Computed properties of VFePtPd (I-4m2)

The starting structure is a calculated one from the Alexandria database (agm005192731).

How was it computed?
r2SCAN: meta-GGA DFT (our DFT code), gave the structure
PET-OMat-S: machine-learned potential, relaxed for itself

Computing times, on virtual CPUs of a shared AMD EPYC server
Method | k-points | One run
r2SCAN (our DFT code) | 15×15×15 | 4.2 min on 1 CPU
r2SCAN (our DFT code, second run) | 15×15×15 | 2.6 min on 1 CPU
mBEEF (VASP) | 15×15×15 | not given
PET-OMat-S | n/a | under 1 s on 1 CPU
PBEsol+DMFT (w2dynamics) | 16×16×16 | not given
One run is the wall time to compute the 4-atom cell from scratch, at fixed geometry with those k-points, plus any analysis of its bands, orbitals and charges, which differs between methods. DMFT's k-points and times are for primitive cells, which can have fewer atoms, and one run covers its bands and all the iterations of its loop.

r2SCAN tends to overstate a metal's moments. Bulk VFePtPd was computed with parallel spins. At its relaxed geometry under PBEsol, one antiparallel start ends about 75 meV per magnetic atom higher, and no other order was tried. That test may not hold for r2SCAN, which finds much larger moments.

Where are the atoms?
The crystal is tetragonal (I-4m2). Its primitive cell in fractional coordinates:
a, b, c = 4.721, 4.721, 4.721 Å; α, β, γ = 132.39°, 132.39°, 69.61°
V 0 0 0
Fe 0.25 0.75 0.5
Pd 0.5 0.5 0
Pt 0.75 0.25 0.5

What is known of its stability?
At 0 K, r2SCAN finds no imaginary vibration at the zone centre.

What does the calculation predict?
Property | Method and value
Formation energy (eV/atom) | PET-OMat-S gives −0.275
Volume per atom (Å³) | PET-OMat-S gives 14.01
Bulk modulus (GPa) | PET-OMat-S gives 146

The hybrid HSE06 in our DFT code has no result, as its electronic state failed the program's own checks. Dynamical mean-field theory (PBEsol+DMFT in w2dynamics; U = 6.6 eV and J = 0.82 eV on Fe d; U = 5.1 eV and J = 0.7 eV on Pd d; U = 4.9 eV and J = 0.64 eV on V d) describes the paramagnet at 600 K. Such results depend on U and J. The paramagnet is a metal whose carriers scatter strongly off the large moments of Fe, so no mass enhancement is given. It has unscreened d moments of up to 2.2 μB.